Relaxed structures: TaNbMo2

In TaNbMo2, one Ta atom in 8 was replaced by Zr, Hf or W. All runs used one cell of 32 atoms, in which the atoms and the lattice relaxed.

TaNbMo2 (P4/mmm), relaxed in HISS:
{"group": "P4/mmm", "cell": {"a": 3.199, "c": 6.413}, "sites": [["Mo", "2h", 0.5, 0.5, 0.2511], ["Nb", "1b", 0, 0, 0.5], ["Ta", "1a", 0, 0, 0]]}

Zr substituting for Ta in TaNbMo2 (P4/mmm), 1 in 8, relaxed in r2SCAN:
{"group": "I4/mmm", "cell": {"a": 9.117, "c": 12.896}, "sites": [["Mo", "16n", 0, 0.2493, 0.3751], ["Mo", "16n", 0, 0.2529, 0.1265], ["Nb", "4d", 0, 0.5, 0.25], ["Nb", "4e", 0, 0, 0.2509], ["Nb", "8f", 0.25, 0.25, 0.25], ["Ta", "2b", 0, 0, 0.5], ["Ta", "4c", 0, 0.5, 0], ["Ta", "8h", 0.2489, 0.2489, 0.5], ["Zr", "2a", 0, 0, 0]]}

Zr substituting for Ta in TaNbMo2 (P4/mmm), 1 in 8, relaxed in PBEsol:
{"group": "I4/mmm", "cell": {"a": 9.052, "c": 12.801}, "sites": [["Mo", "16n", 0, 0.2495, 0.375], ["Mo", "16n", 0, 0.2525, 0.1264], ["Nb", "4d", 0, 0.5, 0.25], ["Nb", "4e", 0, 0, 0.2509], ["Nb", "8f", 0.25, 0.25, 0.25], ["Ta", "2b", 0, 0, 0.5], ["Ta", "4c", 0, 0.5, 0], ["Ta", "8h", 0.249, 0.249, 0.5], ["Zr", "2a", 0, 0, 0]]}

Zr substituting for Ta in TaNbMo2 (P4/mmm), 1 in 8, relaxed in r2SCAN+SOC:
{"group": "I4/mmm", "cell": {"a": 9.115, "c": 12.899}, "sites": [["Mo", "16n", 0, 0.2493, 0.3752], ["Mo", "16n", 0, 0.2529, 0.1265], ["Nb", "4d", 0, 0.5, 0.25], ["Nb", "4e", 0, 0, 0.251], ["Nb", "8f", 0.25, 0.25, 0.25], ["Ta", "2b", 0, 0, 0.5], ["Ta", "4c", 0, 0.5, 0], ["Ta", "8h", 0.2489, 0.2489, 0.5], ["Zr", "2a", 0, 0, 0]]}

Zr substituting for Ta in TaNbMo2 (P4/mmm), 1 in 8, relaxed in HSE06:
{"group": "I4/mmm", "cell": {"a": 9.081, "c": 12.85}, "sites": [["Mo", "16n", 0, 0.2493, 0.3748], ["Mo", "16n", 0, 0.2529, 0.1269], ["Nb", "4d", 0, 0.5, 0.25], ["Nb", "4e", 0, 0, 0.2508], ["Nb", "8f", 0.25, 0.25, 0.25], ["Ta", "2b", 0, 0, 0.5], ["Ta", "4c", 0, 0.5, 0], ["Ta", "8h", 0.249, 0.249, 0.5], ["Zr", "2a", 0, 0, 0]]}

Zr substituting for Ta in TaNbMo2 (P4/mmm), 1 in 8, relaxed in HISS:
{"group": "I4/mmm", "cell": {"a": 9.066, "c": 12.85}, "sites": [["Mo", "16n", 0, 0.2491, 0.3748], ["Mo", "16n", 0, 0.2531, 0.127], ["Nb", "4d", 0, 0.5, 0.25], ["Nb", "4e", 0, 0, 0.2508], ["Nb", "8f", 0.25, 0.25, 0.25], ["Ta", "2b", 0, 0, 0.5], ["Ta", "4c", 0, 0.5, 0], ["Ta", "8h", 0.2491, 0.2491, 0.5], ["Zr", "2a", 0, 0, 0]]}

Hf substituting for Ta in TaNbMo2 (P4/mmm), 1 in 8, relaxed in r2SCAN:
{"group": "I4/mmm", "cell": {"a": 9.112, "c": 12.892}, "sites": [["Hf", "2a", 0, 0, 0], ["Mo", "16n", 0, 0.2493, 0.3752], ["Mo", "16n", 0, 0.2527, 0.1265], ["Nb", "4d", 0, 0.5, 0.25], ["Nb", "4e", 0, 0, 0.2503], ["Nb", "8f", 0.25, 0.25, 0.25], ["Ta", "2b", 0, 0, 0.5], ["Ta", "4c", 0, 0.5, 0], ["Ta", "8h", 0.2498, 0.2498, 0.5]]}

Hf substituting for Ta in TaNbMo2 (P4/mmm), 1 in 8, relaxed in PBEsol:
{"group": "I4/mmm", "cell": {"a": 9.049, "c": 12.797}, "sites": [["Hf", "2a", 0, 0, 0], ["Mo", "16n", 0, 0.2494, 0.375], ["Mo", "16n", 0, 0.2525, 0.1265], ["Nb", "4d", 0, 0.5, 0.25], ["Nb", "4e", 0, 0, 0.2503], ["Nb", "8f", 0.25, 0.25, 0.25], ["Ta", "2b", 0, 0, 0.5], ["Ta", "4c", 0, 0.5, 0], ["Ta", "8h", 0.2497, 0.2497, 0.5]]}

Hf substituting for Ta in TaNbMo2 (P4/mmm), 1 in 8, relaxed in r2SCAN+SOC:
{"group": "I4/mmm", "cell": {"a": 9.11, "c": 12.895}, "sites": [["Hf", "2a", 0, 0, 0], ["Mo", "16n", 0, 0.2493, 0.3752], ["Mo", "16n", 0, 0.2527, 0.1265], ["Nb", "4d", 0, 0.5, 0.25], ["Nb", "4e", 0, 0, 0.2503], ["Nb", "8f", 0.25, 0.25, 0.25], ["Ta", "2b", 0, 0, 0.5], ["Ta", "4c", 0, 0.5, 0], ["Ta", "8h", 0.2498, 0.2498, 0.5]]}

Hf substituting for Ta in TaNbMo2 (P4/mmm), 1 in 8, relaxed in HSE06:
{"group": "I4/mmm", "cell": {"a": 9.077, "c": 12.85}, "sites": [["Hf", "2a", 0, 0, 0], ["Mo", "16n", 0, 0.2492, 0.3749], ["Mo", "16n", 0, 0.253, 0.127], ["Nb", "4d", 0, 0.5, 0.25], ["Nb", "4e", 0, 0, 0.2503], ["Nb", "8f", 0.25, 0.25, 0.25], ["Ta", "2b", 0, 0, 0.5], ["Ta", "4c", 0, 0.5, 0], ["Ta", "8h", 0.2498, 0.2498, 0.5]]}

Hf substituting for Ta in TaNbMo2 (P4/mmm), 1 in 8, relaxed in HISS:
{"group": "I4/mmm", "cell": {"a": 9.061, "c": 12.854}, "sites": [["Hf", "2a", 0, 0, 0], ["Mo", "16n", 0, 0.249, 0.3749], ["Mo", "16n", 0, 0.2532, 0.1272], ["Nb", "4d", 0, 0.5, 0.25], ["Nb", "4e", 0, 0, 0.2502], ["Nb", "8f", 0.25, 0.25, 0.25], ["Ta", "2b", 0, 0, 0.5], ["Ta", "4c", 0, 0.5, 0], ["Ta", "8h", 0.2499, 0.2499, 0.5]]}

W substituting for Ta in TaNbMo2 (P4/mmm), 1 in 8, relaxed in r2SCAN:
{"group": "I4/mmm", "cell": {"a": 9.087, "c": 12.866}, "sites": [["Mo", "16n", 0, 0.2479, 0.1241], ["Mo", "16n", 0, 0.2506, 0.3745], ["Nb", "4d", 0, 0.5, 0.25], ["Nb", "4e", 0, 0, 0.2498], ["Nb", "8f", 0.25, 0.25, 0.25], ["Ta", "2b", 0, 0, 0.5], ["Ta", "4c", 0, 0.5, 0], ["Ta", "8h", 0.25, 0.25, 0], ["W", "2a", 0, 0, 0]]}

W substituting for Ta in TaNbMo2 (P4/mmm), 1 in 8, relaxed in PBEsol:
{"group": "I4/mmm", "cell": {"a": 9.026, "c": 12.77}, "sites": [["Mo", "16n", 0, 0.2481, 0.1243], ["Mo", "16n", 0, 0.2505, 0.3745], ["Nb", "4d", 0, 0.5, 0.25], ["Nb", "4e", 0, 0, 0.2498], ["Nb", "8f", 0.25, 0.25, 0.25], ["Ta", "2b", 0, 0, 0.5], ["Ta", "4c", 0, 0.5, 0], ["Ta", "8h", 0.2499, 0.2499, 0], ["W", "2a", 0, 0, 0]]}

W substituting for Ta in TaNbMo2 (P4/mmm), 1 in 8, relaxed in r2SCAN+SOC:
{"group": "I4/mmm", "cell": {"a": 9.086, "c": 12.866}, "sites": [["Mo", "16n", 0, 0.2479, 0.1241], ["Mo", "16n", 0, 0.2506, 0.3745], ["Nb", "4d", 0, 0.5, 0.25], ["Nb", "4e", 0, 0, 0.2498], ["Nb", "8f", 0.25, 0.25, 0.25], ["Ta", "2b", 0, 0, 0.5], ["Ta", "4c", 0, 0.5, 0], ["Ta", "8h", 0.25, 0.25, 0], ["W", "2a", 0, 0, 0]]}

W substituting for Ta in TaNbMo2 (P4/mmm), 1 in 8, relaxed in HSE06:
{"group": "I4/mmm", "cell": {"a": 9.052, "c": 12.822}, "sites": [["Mo", "16n", 0, 0.2476, 0.1243], ["Mo", "16n", 0, 0.2507, 0.3741], ["Nb", "4d", 0, 0.5, 0.25], ["Nb", "4e", 0, 0, 0.2499], ["Nb", "8f", 0.25, 0.25, 0.25], ["Ta", "2b", 0, 0, 0.5], ["Ta", "4c", 0, 0.5, 0], ["Ta", "8h", 0.2499, 0.2499, 0.5], ["W", "2a", 0, 0, 0]]}

W substituting for Ta in TaNbMo2 (P4/mmm), 1 in 8, relaxed in HISS:
{"group": "I4/mmm", "cell": {"a": 9.041, "c": 12.805}, "sites": [["Mo", "16n", 0, 0.2474, 0.1242], ["Mo", "16n", 0, 0.2508, 0.3741], ["Nb", "4d", 0, 0.5, 0.25], ["Nb", "4e", 0, 0, 0.2501], ["Nb", "8f", 0.25, 0.25, 0.25], ["Ta", "2b", 0, 0, 0.5], ["Ta", "4c", 0, 0.5, 0], ["Ta", "8h", 0.2498, 0.2498, 0.5], ["W", "2a", 0, 0, 0]]}
